Relaxed structures: Cr2OSBr2

In Cr2OSBr2, every S atom was replaced by Se or Te. Each began in the structure of Cr2OSBr2, and the atoms and the lattice relaxed within its symmetry.

Cr2OTeBr2 (Pmm2), spin-polarized, unstable to distortion according to a learned potential, relaxed in rev-vdW-DF2 (VASP):
{"group": "Pmm2", "cell": {"a": 3.245, "b": 5.627, "c": 7.899}, "sites": [["Br", "1a", 0, 0, 0.6544], ["Br", "1d", 0.5, 0.5, 0.3852], ["Cr", "1b", 0, 0.5, 0.155], ["Cr", "1c", 0.5, 0, 0.905], ["O", "1a", 0, 0, 0.0237], ["Te", "1d", 0.5, 0.5, 0.8768]]}
